Relaxed structures from a DFT study of interstitial Zn in GaP (F-43m)

They can include metastable forms and reference structures, such as a clean host or a free molecule. Learned potentials proposed many of the starting structures, and made any amorphous part.

A periodic cell (Ga27P27Zn), relaxed in HSE06:
55
Lattice="-8.178 0 8.178 0 8.178 8.178 -8.178 8.178 0" pbc="T T T"
Ga -5.335 2.747 2.762
P -9.495 9.482 4.045
P -3.994 4.073 4.077
P -6.773 6.769 4.051
Ga -5.414 5.392 5.393
Ga -8.134 8.132 5.417
Ga -10.851 10.829 5.411
P -3.927 6.651 6.66
P -6.739 9.472 6.743
P -9.514 12.241 6.741
P -6.768 4.046 6.777
P -9.5 6.77 6.779
P -12.224 9.49 6.776
Zn -5.227 7.933 7.946
Ga -8.142 5.398 8.135
Ga -10.864 8.133 8.144
Ga -13.587 10.86 8.138
Ga -8.193 10.909 8.072
Ga -10.84 13.568 8.148
Ga -6.614 9.329 9.368
P -9.493 4.029 9.49
P -6.774 6.729 9.498
P -12.226 6.768 9.494
P -14.948 9.49 9.499
P -9.524 9.491 9.523
P -4.017 9.485 9.476
P -12.224 12.223 9.5
P -6.77 12.245 9.508
P -9.498 14.946 9.506
Ga -10.858 5.399 10.831
Ga -8.214 8.044 10.944
Ga -13.588 8.129 10.864
Ga -16.312 10.854 10.864
Ga -10.884 10.86 10.871
Ga -13.586 13.582 10.867
Ga -8.139 13.596 10.871
Ga -10.87 16.31 10.862
P -12.228 9.491 12.226
P -14.938 12.211 12.222
P -9.5 12.217 12.226
P -12.227 14.947 12.23
P -9.538 6.703 12.269
P -6.793 9.498 12.255
Ga -10.846 8.134 13.573
Ga -13.58 10.855 13.583
Ga -8.145 10.866 13.613
Ga -16.281 13.572 13.591
Ga -10.86 13.584 13.589
Ga -13.593 16.313 13.591
P -9.496 9.491 14.955
P -12.223 12.22 14.952
P -14.944 14.946 14.955
Ga -10.854 10.858 16.306
Ga -13.586 13.588 16.315
Ga -16.315 16.307 16.317

A periodic cell (Ga27P27Zn, charge -1, net moment 1 μB), relaxed in HSE06:
55
Lattice="-8.178 0 8.178 0 8.178 8.178 -8.178 8.178 0" pbc="T T T"
Ga -8.123 5.445 2.694
Ga -8.146 10.856 2.71
Ga -5.3 2.756 2.758
P -3.95 4.067 4.085
P -6.739 6.76 4.057
P -9.491 9.471 4.075
Ga -8.123 2.686 5.446
Ga -5.349 5.394 5.401
Ga -8.122 8.086 5.426
Ga -10.807 10.856 5.45
P -3.925 6.711 6.707
P -6.774 9.525 6.714
P -6.754 4.068 6.765
P -9.524 6.77 6.794
P -12.214 9.508 6.783
P -9.452 12.217 6.82
Zn -5.967 7.36 7.41
Ga -8.171 5.364 8.119
Ga -13.593 10.873 8.134
Ga -10.84 13.577 8.146
Ga -10.868 8.149 8.162
Ga -8.116 10.86 8.209
Ga -6.288 9.151 9.174
P -9.513 4.025 9.517
P -6.864 6.697 9.528
P -12.211 6.774 9.515
P -14.947 9.514 9.512
P -9.535 9.509 9.548
P -3.983 9.542 9.508
P -12.229 12.235 9.502
P -9.507 14.963 9.514
P -6.742 12.258 9.556
Ga -10.828 5.423 10.874
Ga -13.589 8.135 10.864
Ga -8.161 8.153 10.919
Ga -10.883 10.88 10.884
Ga -13.592 13.597 10.86
Ga -10.876 16.33 10.869
P -12.223 9.496 12.228
P -6.76 9.545 12.244
P -14.945 12.231 12.23
P -9.483 12.234 12.236
P -12.241 14.967 12.232
P -9.49 6.77 12.27
Ga -10.836 8.149 13.588
Ga -13.569 10.867 13.573
Ga -16.297 13.586 13.617
Ga -10.871 13.597 13.588
Ga -13.6 16.344 13.599
P -9.493 9.51 14.97
P -12.232 12.237 14.955
P -14.937 14.965 14.969
Ga -10.859 10.878 16.312
Ga -13.588 13.602 16.339
Ga -16.313 16.324 16.331

A periodic cell (Ga27P27Zn, charge +1, net moment 1 μB), relaxed in HSE06:
55
Lattice="-8.178 0 8.178 0 8.178 8.178 -8.178 8.178 0" pbc="T T T"
Ga -5.446 5.429 0.069
Ga -0.041 2.644 2.666
Ga -2.733 5.427 2.711
Ga -5.458 8.156 2.711
P -4.088 4.066 4.072
P -6.809 6.79 4.073
P -9.542 9.512 4.077
Ga -5.454 0.051 5.425
Ga -2.731 2.705 5.428
Ga -10.81 5.434 5.434
Ga -5.449 5.431 5.433
Ga -0.088 5.43 5.427
Ga -8.17 8.154 5.425
Ga -2.731 8.156 5.44
Ga -5.453 10.79 5.434
P -6.811 4.066 6.794
P -9.523 6.809 6.81
P -4.088 6.79 6.796
P -12.259 9.527 6.804
P -6.828 9.506 6.81
P -9.557 12.232 6.807
Ga -5.458 2.706 8.153
Ga -8.172 5.423 8.151
Ga -2.728 5.437 8.156
Ga -10.902 8.166 8.161
Ga -5.446 8.153 8.153
Ga -0.043 8.18 8.207
Ga -2.683 10.826 8.201
Ga -8.181 10.888 8.164
P -9.539 4.077 9.524
P -12.253 6.808 9.536
P -6.831 6.808 9.506
P -14.986 9.511 9.518
P -9.541 9.522 9.523
P -4.095 9.51 9.527
P -12.255 12.232 9.505
P -6.824 12.235 9.539
P -9.539 14.966 9.523
Ga -5.455 5.434 10.793
Ga -2.674 8.183 10.842
Ga -8.183 8.164 10.883
Ga -10.901 10.886 10.883
Ga -5.445 10.887 10.889
Ga -8.173 13.618 10.89
P -9.557 6.807 12.235
P -12.254 9.505 12.236
P -6.827 9.532 12.235
P -15.022 12.216 12.214
P -9.523 12.234 12.236
P -12.248 14.983 12.229
Ga -8.173 10.888 13.617
Zn -13.628 13.594 13.606
P -9.533 9.511 14.968
P -12.23 12.214 15.005
P -15.007 14.981 14.988

A periodic cell (Ga27P27Zn, charge -2), relaxed in HSE06:
55
Lattice="-8.178 0 8.178 0 8.178 8.178 -8.178 8.178 0" pbc="T T T"
Ga -5.318 2.73 2.735
Ga -8.119 5.455 2.672
Ga -10.818 8.183 2.744
Ga -8.155 10.826 2.756
P -6.699 6.74 3.987
P -3.94 4.027 4.08
P -9.377 9.387 4.184
Ga -8.126 2.688 5.446
Ga -5.321 5.399 5.373
Ga -13.595 8.173 5.424
Ga -10.764 10.828 5.436
Ga -7.967 7.912 5.59
P -6.764 4.092 6.742
P -3.984 6.775 6.73
P -9.596 6.743 6.832
P -12.216 9.534 6.781
P -6.754 9.613 6.768
P -9.472 12.24 6.821
Zn -6.18 7.23 7.264
Ga -5.436 2.718 8.118
Ga -8.185 5.364 8.122
Ga -2.696 5.44 8.117
Ga -13.583 5.427 8.163
Ga -10.894 8.154 8.163
Ga -8.11 10.898 8.21
Ga -6.205 9.097 9.092
P -9.502 4.006 9.543
P -6.882 6.719 9.524
P -12.204 6.77 9.522
P -14.957 9.531 9.507
P -9.533 9.526 9.532
P -3.946 9.539 9.537
P -12.238 12.253 9.491
P -9.523 14.97 9.513
P -6.741 12.265 9.557
Ga -5.431 5.441 10.845
Ga -13.587 8.139 10.833
Ga -10.826 5.404 10.887
Ga -8.146 8.181 10.9
Ga -10.883 10.895 10.876
P -12.232 9.511 12.215
P -6.762 9.548 12.249
P -14.945 12.243 12.228
P -9.488 12.253 12.237
P -12.241 14.979 12.219
P -9.493 6.793 12.258
Ga -10.858 8.149 13.586
Ga -13.57 10.89 13.581
Ga -16.311 13.597 13.609
Ga -10.899 13.601 13.595
P -9.499 9.509 14.964
P -12.224 12.23 14.965
P -14.938 14.967 14.967
Ga -10.847 10.872 16.329
Ga -16.319 16.328 16.333

A periodic cell (Ga27P27Zn, charge +2), relaxed in DD-RSH-CAM:
55
Lattice="-8.178 0 8.178 0 8.178 8.178 -8.178 8.178 0" pbc="T T T"
Ga -0.051 0.023 0.032
Ga -2.661 2.634 0.045
Ga -5.443 5.433 0.095
Ga -0.061 2.634 2.644
Ga -2.674 0.023 2.654
Ga -2.738 5.422 2.719
Ga -5.456 8.142 2.722
P -4.09 4.066 4.073
P -6.809 6.783 4.074
P -9.542 9.509 4.092
Ga -5.453 0.093 5.43
Ga -2.735 2.713 5.428
Ga -10.791 5.433 5.44
Ga -5.451 5.424 5.433
Ga -0.112 5.434 5.424
Ga -8.162 8.142 5.427
Ga -2.739 8.141 5.437
Ga -5.451 10.767 5.433
P -6.811 4.066 6.793
P -9.522 6.814 6.818
P -4.092 6.784 6.791
P -12.247 9.535 6.814
P -6.831 9.503 6.813
P -9.554 12.23 6.808
Ga -5.456 2.713 8.148
Ga -8.165 5.423 8.144
Ga -2.736 5.431 8.147
Ga -5.446 8.141 8.143
Ga -10.896 8.168 8.166
Ga -8.18 10.884 8.161
P -9.538 4.087 9.523
P -12.243 6.814 9.541
P -6.839 6.814 9.502
P -14.969 9.509 9.519
P -9.541 9.53 9.521
P -4.111 9.51 9.524
P -12.254 12.23 9.507
P -6.827 12.229 9.537
P -9.54 14.946 9.521
Ga -5.46 5.434 10.77
Ga -8.186 8.169 10.875
Ga -10.901 10.884 10.88
Ga -5.446 10.893 10.894
Ga -8.167 13.61 10.895
P -9.558 6.814 12.223
P -12.248 9.503 12.231
P -6.835 9.538 12.227
P -15.023 12.212 12.216
P -9.526 12.229 12.234
P -12.249 14.99 12.23
Ga -8.169 10.893 13.615
Zn -13.627 13.584 13.612
P -9.537 9.51 14.951
P -12.231 12.211 15.009
P -15.008 14.99 14.992

A periodic cell (Ga27P27Zn), relaxed in DD-RSH-CAM:
55
Lattice="-8.178 0 8.178 0 8.178 8.178 -8.178 8.178 0" pbc="T T T"
Ga -5.331 2.751 2.768
P -9.495 9.48 4.045
P -3.988 4.077 4.08
P -6.776 6.771 4.051
Ga -5.418 5.39 5.39
Ga -8.133 8.134 5.421
Ga -10.851 10.825 5.411
P -3.91 6.635 6.645
P -9.517 12.245 6.735
P -6.769 4.047 6.778
P -9.501 6.771 6.78
P -12.225 9.49 6.776
P -6.739 9.476 6.751
Zn -5.218 7.92 7.938
Ga -8.143 5.4 8.136
Ga -10.863 8.135 8.146
Ga -13.587 10.861 8.139
Ga -8.198 10.913 8.069
Ga -10.836 13.565 8.152
Ga -6.615 9.329 9.368
P -9.492 4.028 9.49
P -6.779 6.736 9.502
P -12.228 6.77 9.493
P -14.948 9.491 9.498
P -9.518 9.491 9.525
P -4.025 9.489 9.476
P -12.226 12.224 9.501
P -6.77 12.239 9.509
P -9.498 14.948 9.508
Ga -10.859 5.399 10.827
Ga -13.59 8.129 10.863
Ga -16.312 10.853 10.864
Ga -10.883 10.859 10.87
Ga -13.588 13.584 10.867
Ga -8.138 13.594 10.87
Ga -10.874 16.313 10.862
Ga -8.221 8.039 10.951
P -12.23 9.492 12.224
P -6.795 9.498 12.248
P -14.937 12.211 12.221
P -9.499 12.216 12.225
P -12.228 14.949 12.231
P -9.544 6.696 12.274
Ga -10.844 8.139 13.57
Ga -13.581 10.855 13.585
Ga -8.144 10.865 13.612
Ga -16.277 13.572 13.591
Ga -10.86 13.584 13.589
Ga -13.595 16.315 13.589
P -9.495 9.492 14.957
P -12.224 12.221 14.951
P -14.943 14.948 14.955
Ga -10.856 10.858 16.307
Ga -13.587 13.586 16.316
Ga -16.315 16.307 16.318

A periodic cell (Ga27P27Zn, charge -1, net moment 1 μB), relaxed in DD-RSH-CAM:
55
Lattice="-8.178 0 8.178 0 8.178 8.178 -8.178 8.178 0" pbc="T T T"
Ga -8.12 5.444 2.696
Ga -8.145 10.856 2.712
Ga -5.293 2.752 2.754
P -3.942 4.064 4.082
P -6.735 6.761 4.06
P -9.493 9.47 4.073
Ga -8.121 2.686 5.447
Ga -5.339 5.39 5.396
Ga -8.123 8.09 5.425
Ga -10.804 10.854 5.452
P -3.911 6.708 6.705
P -6.777 9.533 6.719
P -6.751 4.074 6.763
P -9.524 6.773 6.796
P -12.215 9.51 6.782
P -9.452 12.219 6.819
Zn -5.966 7.353 7.405
Ga -8.173 5.362 8.121
Ga -13.595 10.872 8.133
Ga -10.871 8.15 8.161
Ga -8.124 10.864 8.212
Ga -10.836 13.574 8.152
Ga -6.298 9.151 9.176
P -9.514 4.022 9.517
P -6.869 6.701 9.537
P -12.213 6.775 9.514
P -14.949 9.515 9.512
P -9.539 9.509 9.549
P -3.991 9.526 9.492
P -12.231 12.234 9.502
P -9.505 14.963 9.516
P -6.739 12.255 9.556
Ga -10.826 5.424 10.871
Ga -13.59 8.135 10.862
Ga -8.169 8.157 10.927
Ga -10.884 10.882 10.886
Ga -13.59 13.598 10.862
Ga -10.879 16.327 10.867
P -12.226 9.498 12.225
P -6.757 9.548 12.241
P -14.944 12.233 12.229
P -9.481 12.234 12.237
P -12.242 14.968 12.234
P -9.491 6.768 12.274
Ga -10.834 8.156 13.585
Ga -13.569 10.868 13.572
Ga -16.294 13.586 13.618
Ga -10.869 13.598 13.588
Ga -13.601 16.346 13.599
P -9.492 9.512 14.971
P -12.233 12.239 14.953
P -14.937 14.966 14.969
Ga -10.863 10.876 16.309
Ga -13.589 13.602 16.339
Ga -16.313 16.324 16.332

A periodic cell (Ga27P27Zn, charge +1, net moment 1 μB), relaxed in DD-RSH-CAM:
55
Lattice="-8.178 0 8.178 0 8.178 8.178 -8.178 8.178 0" pbc="T T T"
Ga -2.672 2.638 0.033
Ga -5.448 5.433 0.073
Ga -2.663 0.011 2.652
Ga -0.05 2.635 2.656
Ga -2.734 5.425 2.716
Ga -5.458 8.15 2.714
P -4.092 4.066 4.074
P -6.811 6.789 4.074
P -9.543 9.513 4.085
Ga -5.453 0.047 5.431
Ga -2.731 2.709 5.429
Ga -10.81 5.433 5.434
Ga -5.451 5.43 5.433
Ga -0.091 5.432 5.428
Ga -8.169 8.152 5.426
Ga -2.732 8.15 5.44
Ga -5.451 10.785 5.431
P -6.811 4.067 6.792
P -9.524 6.811 6.81
P -4.091 6.788 6.795
P -12.255 9.529 6.805
P -6.827 9.505 6.81
P -9.555 12.234 6.809
Ga -8.168 5.426 8.149
Ga -5.454 2.708 8.15
Ga -2.729 5.436 8.154
Ga -10.901 8.164 8.161
Ga -5.444 8.151 8.152
Ga -0.054 8.189 8.218
Ga -8.18 10.885 8.161
P -9.538 4.089 9.522
P -12.25 6.81 9.538
P -6.83 6.811 9.506
P -14.975 9.513 9.518
P -9.542 9.525 9.521
P -4.104 9.512 9.529
P -12.254 12.234 9.505
P -6.826 12.234 9.537
P -9.538 14.959 9.522
Ga -5.457 5.432 10.794
Ga -8.182 8.165 10.88
Ga -10.902 10.887 10.882
Ga -5.449 10.887 10.891
Ga -8.171 13.614 10.889
P -9.556 6.812 12.231
P -12.251 9.504 12.234
P -6.826 9.528 12.235
P -15.032 12.209 12.209
P -9.523 12.234 12.234
P -12.242 14.993 12.22
Ga -8.17 10.886 13.613
Zn -13.63 13.595 13.608
P -9.533 9.512 14.958
P -12.226 12.207 15.015
P -15.019 14.991 14.998

A periodic cell (Ga27P27Zn, charge -2), relaxed in DD-RSH-CAM:
55
Lattice="-8.178 0 8.178 0 8.178 8.178 -8.178 8.178 0" pbc="T T T"
Ga -5.312 2.728 2.734
Ga -8.117 5.455 2.673
Ga -10.819 8.18 2.744
Ga -8.154 10.824 2.759
P -6.694 6.741 3.991
P -3.93 4.024 4.078
P -9.38 9.387 4.183
Ga -8.124 2.688 5.448
Ga -5.308 5.396 5.37
Ga -13.595 8.174 5.426
Ga -10.76 10.827 5.44
Ga -7.98 7.918 5.578
P -6.761 4.099 6.74
P -3.973 6.779 6.731
P -9.598 6.747 6.833
P -12.218 9.538 6.779
P -6.76 9.609 6.769
P -9.47 12.241 6.822
Zn -6.179 7.221 7.263
Ga -5.439 2.718 8.115
Ga -8.19 5.362 8.123
Ga -2.694 5.436 8.121
Ga -13.584 5.426 8.162
Ga -10.898 8.158 8.162
Ga -8.114 10.898 8.213
Ga -6.211 9.095 9.095
P -9.502 4.003 9.545
P -6.888 6.721 9.533
P -12.205 6.771 9.522
P -14.959 9.534 9.506
P -9.537 9.525 9.533
P -3.949 9.527 9.528
P -12.239 12.251 9.49
P -9.523 14.97 9.514
P -6.739 12.263 9.558
Ga -5.427 5.441 10.846
Ga -13.59 8.142 10.831
Ga -10.824 5.407 10.885
Ga -8.152 8.186 10.908
Ga -10.882 10.897 10.878
P -12.234 9.512 12.212
P -6.758 9.551 12.249
P -14.944 12.245 12.226
P -9.485 12.254 12.238
P -12.242 14.981 12.219
P -9.492 6.791 12.26
Ga -10.856 8.155 13.582
Ga -13.572 10.886 13.579
Ga -16.308 13.596 13.61
Ga -10.899 13.602 13.594
P -9.498 9.51 14.965
P -12.226 12.229 14.962
P -14.938 14.968 14.968
Ga -10.85 10.871 16.327
Ga -16.318 16.327 16.334

A periodic cell (Ga27P27Zn, charge +1, net moment 1 μB), relaxed in HSE06:
55
Lattice="-8.178 0 8.178 0 8.178 8.178 -8.178 8.178 0" pbc="T T T"
Ga -2.744 0.029 2.727
Ga -5.471 2.752 2.723
Ga -0.024 2.751 2.729
Ga -8.183 5.478 2.708
P -4.094 4.106 4.073
P -6.845 6.857 4.073
P -9.561 9.566 4.088
Ga -2.743 2.752 5.447
Ga -5.47 5.481 5.364
Ga -8.201 8.207 5.448
Ga -10.94 5.477 5.467
P -6.865 4.086 6.784
P -9.576 6.857 6.804
P -4.084 6.864 6.788
P -12.273 9.55 6.8
P -6.846 9.575 6.803
P -9.545 12.282 6.798
Ga -10.923 2.752 8.175
Ga -13.65 5.475 8.177
Ga -8.285 5.481 8.18
Zn -5.472 5.479 8.177
Ga -10.934 8.198 8.188
Ga -5.473 8.277 8.175
Ga -13.651 10.837 8.176
Ga -8.196 10.932 8.176
Ga -10.834 13.659 8.171
P -12.285 6.829 9.542
P -9.555 9.561 9.529
P -4.097 9.574 9.549
P -6.829 12.283 9.535
P -9.545 15.036 9.549
P -9.576 4.104 9.555
P -6.859 6.864 9.564
P -15.027 9.55 9.554
P -12.254 12.261 9.572
Ga -10.918 5.488 10.908
Ga -13.639 8.199 10.893
Ga -8.248 8.239 10.957
Ga -10.874 10.873 10.953
Ga -13.654 13.658 10.992
P -9.56 6.847 12.268
P -12.297 9.56 12.272
P -6.824 9.561 12.262
P -15.028 12.282 12.283
P -9.558 12.322 12.267
P -12.277 15.034 12.282
Ga -8.202 5.489 13.624
Ga -10.869 8.238 13.581
Ga -5.483 8.198 13.638
Ga -13.649 10.932 13.631
Ga -8.244 10.872 13.582
P -9.563 9.561 15
P -12.291 12.283 14.999
P -15.014 15.007 14.991
Ga -8.189 8.2 16.342

A periodic cell (Ga27P27Zn, charge +1, net moment 1 μB), relaxed in DD-RSH-CAM:
55
Lattice="-8.178 0 8.178 0 8.178 8.178 -8.178 8.178 0" pbc="T T T"
Ga -2.724 0.029 2.747
Ga -5.449 2.751 2.743
Ga -0.005 2.751 2.749
Ga -8.162 5.478 2.728
P -4.075 4.105 4.094
P -6.824 6.858 4.091
P -9.539 9.564 4.109
Ga -5.449 5.483 5.384
Ga -5.464 0.02 5.481
Ga -2.722 2.751 5.466
Ga -10.92 5.477 5.487
Ga -8.18 8.205 5.469
P -6.845 4.083 6.802
P -9.557 6.858 6.825
P -4.061 6.867 6.807
P -12.253 9.55 6.819
P -6.826 9.574 6.822
P -9.523 12.281 6.817
Ga -8.169 0.021 8.183
Ga -10.904 2.75 8.197
Ga -13.628 5.474 8.197
Ga -8.265 5.481 8.199
Zn -5.451 5.48 8.198
Ga -10.915 8.199 8.209
Ga -5.453 8.275 8.193
Ga -13.631 10.834 8.198
Ga -8.174 10.932 8.196
Ga -10.811 13.659 8.191
P -9.533 9.561 9.549
P -9.556 4.105 9.574
P -12.263 6.828 9.563
P -6.84 6.867 9.588
P -15.009 9.548 9.575
P -4.079 9.572 9.569
P -12.23 12.259 9.595
P -6.807 12.283 9.556
P -9.524 15.037 9.569
Ga -10.897 5.487 10.93
Ga -13.616 8.199 10.913
Ga -8.229 8.238 10.979
Ga -10.852 10.87 10.974
Ga -13.634 13.657 11.015
P -9.54 6.847 12.287
P -12.276 9.559 12.295
P -6.803 9.562 12.282
P -15.009 12.282 12.304
P -9.538 12.321 12.288
P -12.257 15.036 12.302
Ga -8.183 5.489 13.645
Ga -10.846 8.237 13.6
Ga -8.224 10.869 13.602
Ga -13.629 10.931 13.651
P -9.544 9.562 15.02
P -12.269 12.282 15.018
P -14.993 15.007 15.012
